Relaxed structures: CuSeO4

One point defect at a time was put into CuSeO4: Cu vacancy; Se vacancy; He interstitial. The perfect cell has 36 atoms. Its lattice was held, and the atoms relaxed.

A neutral Cu vacancy in CuSeO4 (C2/c), 36-atom cell, spin-polarized, relaxed in r2SCAN:
{"group": "P-1", "cell": {"a": 7.679, "b": 7.894, "c": 9.4, "alpha": 65.17, "beta": 87.34, "gamma": 83.65}, "sites": [["Cu", "1f", 0.5, 0, 0.5], ["Cu", "2i", 0.0046, 0.1483, 0.179], ["Cu", "2i", 0.4917, 0.3502, 0.8397], ["O", "2i", 0.0742, 0.0577, 0.8441], ["O", "2i", 0.0774, 0.36, 0.1942], ["O", "2i", 0.0842, 0.7641, 0.4866], ["O", "2i", 0.2106, 0.8266, 0.7261], ["O", "2i", 0.2111, 0.1386, 0.0647], ["O", "2i", 0.2325, 0.4732, 0.3889], ["O", "2i", 0.2832, 0.4809, 0.7195], ["O", "2i", 0.2949, 0.7932, 0.0477], ["O", "2i", 0.3021, 0.1153, 0.3841], ["O", "2i", 0.4182, 0.1187, 0.8427], ["O", "2i", 0.4201, 0.4304, 0.1555], ["O", "2i", 0.4344, 0.7743, 0.5251], ["Se", "2i", 0.2372, 0.7082, 0.6116], ["Se", "2i", 0.2515, 0.0219, 0.9524], ["Se", "2i", 0.2617, 0.3533, 0.2877]]}

A neutral Cu vacancy in CuSeO4 (C2/c), 36-atom cell, spin-polarized, relaxed in PBEsol:
{"group": "P-1", "cell": {"a": 7.61, "b": 7.845, "c": 9.708, "alpha": 66.17, "beta": 87.15, "gamma": 82.93}, "sites": [["Cu", "1f", 0.5, 0, 0.5], ["Cu", "2i", 0.0044, 0.1498, 0.1763], ["Cu", "2i", 0.4931, 0.349, 0.8412], ["O", "2i", 0.0727, 0.0567, 0.8485], ["O", "2i", 0.0766, 0.3592, 0.196], ["O", "2i", 0.0832, 0.7527, 0.4977], ["O", "2i", 0.2109, 0.8301, 0.726], ["O", "2i", 0.2113, 0.1428, 0.0625], ["O", "2i", 0.2302, 0.4764, 0.3852], ["O", "2i", 0.2888, 0.4754, 0.7205], ["O", "2i", 0.2979, 0.7901, 0.0426], ["O", "2i", 0.3062, 0.1117, 0.3781], ["O", "2i", 0.4224, 0.1169, 0.8474], ["O", "2i", 0.4234, 0.4297, 0.1582], ["O", "2i", 0.4381, 0.7697, 0.5313], ["Se", "2i", 0.2388, 0.7051, 0.6171], ["Se", "2i", 0.2526, 0.0217, 0.9538], ["Se", "2i", 0.2634, 0.3518, 0.2881]]}

A neutral Se vacancy in CuSeO4 (C2/c), 36-atom cell, spin-polarized, relaxed in r2SCAN:
35
Lattice="-0.8891 0 7.6275 7.8942 0 0.0414 3.9471 8.5313 0.0207" pbc="T T T"
Cu 10.099 6.731 0.308
O 8.022 1.395 0.649
O 4.093 4.432 0.654
O 6.521 5.83 1.246
O 8.883 5.712 1.372
O 2.358 2.562 1.605
O 10.269 8.045 1.702
Se 7.672 0.434 1.948
Se 3.725 3.431 1.928
O 5.075 8.045 2.195
O 5.092 2.562 2.25
O 6.461 5.712 2.525
O 8.823 5.83 2.651
O 7.322 1.395 3.248
O 3.357 4.432 3.201
Cu 5.245 6.731 3.589
Cu 5.497 1.514 3.862
Cu 9.445 4.458 3.872
O 3.646 1.578 4.408
O 3.552 7.209 4.42
O 7.637 4.302 4.472
O 5.92 6.164 5.341
O 1.935 3.389 5.428
O 5.872 0.536 5.483
Se 3.28 2.493 5.741
Se 3.28 8.157 5.741
Se 7.227 5.243 5.762
O 0.688 0.536 5.999
O 4.626 3.389 6.054
O 8.535 6.164 6.183
O 2.915 1.578 7.074
O 6.818 4.302 7.052
O 3.008 7.209 7.062
Cu 1.064 1.514 7.621
Cu 5.01 4.458 7.652

A neutral Se vacancy in CuSeO4 (C2/c), 36-atom cell, spin-polarized, relaxed in PBEsol (doubtful):
35
Lattice="-0.9297 0 7.5532 7.8447 0 -0.0068 3.9223 8.8806 -0.0034" pbc="T T T"
Cu 5.893 4.619 0.005
Cu 9.971 7.09 0.223
O 7.973 1.386 0.579
O 4.103 4.57 0.621
O 6.469 6.068 1.193
O 8.81 5.99 1.303
O 2.306 2.686 1.535
O 10.158 8.371 1.618
Se 7.612 0.408 1.882
Se 3.69 3.55 1.885
O 5.067 8.371 2.145
O 5.074 2.686 2.235
O 6.415 5.99 2.46
O 8.755 6.068 2.57
O 3.277 4.57 3.149
O 7.252 1.386 3.184
Cu 5.254 7.09 3.54
Cu 5.432 1.56 3.785
Cu 9.331 4.619 3.758
O 3.592 1.68 4.321
O 3.53 7.545 4.333
O 7.543 4.508 4.355
O 5.822 6.39 5.249
O 1.858 3.499 5.339
O 5.771 0.524 5.367
Se 3.225 2.614 5.661
Se 7.147 5.465 5.658
Se 3.225 8.498 5.661
O 0.679 0.524 5.956
O 4.592 3.499 5.984
O 8.472 6.39 6.068
O 2.858 1.68 7.002
O 6.752 4.508 6.962
O 2.921 7.545 6.99
Cu 1.018 1.56 7.538

A neutral He interstitial in CuSeO4 (C2/c), 36-atom cell, spin-polarized, relaxed in r2SCAN:
37
Lattice="-0.8891 0 7.6275 7.8942 0 0.0414 3.9471 8.5313 0.0207" pbc="T T T"
Cu 1.969 1.449 0.013
Cu 5.921 4.274 0.041
O 8.02 1.349 0.633
O 4.066 4.242 0.611
O 8.018 7.039 0.621
O 2.361 2.405 1.644
O 6.31 5.221 1.667
O 10.259 8.047 1.671
Se 7.672 0.409 1.948
Se 3.725 3.3 1.928
Se 7.672 6.114 1.948
O 5.088 2.405 2.211
O 9.034 5.221 2.229
O 5.085 8.047 2.226
O 3.384 4.242 3.244
O 7.324 1.349 3.264
O 7.326 7.039 3.275
Cu 5.48 1.449 3.842
Cu 5.469 7.065 3.846
Cu 9.423 4.274 3.856
O 3.63 1.558 4.408
O 7.569 4.275 4.43
O 3.626 7.165 4.428
O 5.866 0.471 5.465
O 1.916 3.354 5.452
O 5.852 6.067 5.46
Se 3.28 2.47 5.741
Se 3.28 8.109 5.741
Se 7.227 5.194 5.762
He 7.227 8.089 5.762
O 0.694 0.471 6.017
O 4.644 3.354 6.03
O 8.602 6.067 6.064
O 2.93 1.558 7.075
O 6.886 4.275 7.094
O 2.935 7.165 7.055
Cu 8.986 7.065 7.678

A neutral He interstitial in CuSeO4 (C2/c), 36-atom cell, spin-polarized, relaxed in PBEsol:
37
Lattice="-0.9297 0 7.5532 7.8447 0 -0.0068 3.9223 8.8806 -0.0034" pbc="T T T"
Cu 1.958 1.5 0.001
Cu 5.883 4.446 0.002
Cu 9.813 7.364 -0.008
O 7.968 1.36 0.558
O 4.04 4.356 0.56
O 7.969 7.279 0.55
O 2.305 2.514 1.595
O 6.227 5.453 1.592
O 10.153 8.4 1.577
Se 7.612 0.406 1.882
Se 3.69 3.402 1.885
Se 7.612 6.338 1.882
O 5.075 2.514 2.175
O 8.997 5.453 2.171
O 5.072 8.4 2.186
O 7.256 1.36 3.205
O 3.34 4.356 3.209
O 7.256 7.279 3.213
Cu 5.422 1.5 3.769
Cu 9.341 4.446 3.761
Cu 5.411 7.364 3.771
O 3.583 1.646 4.324
O 7.498 4.515 4.321
O 3.579 7.509 4.34
O 5.767 0.474 5.357
O 1.839 3.456 5.367
O 5.753 6.321 5.353
Se 3.225 2.577 5.661
Se 7.147 5.452 5.658
He 7.147 8.441 5.658
Se 3.225 8.465 5.661
O 0.683 0.474 5.966
O 4.611 3.456 5.956
O 8.542 6.321 5.963
O 2.867 1.646 6.999
O 6.797 4.515 6.995
O 2.871 7.509 6.983
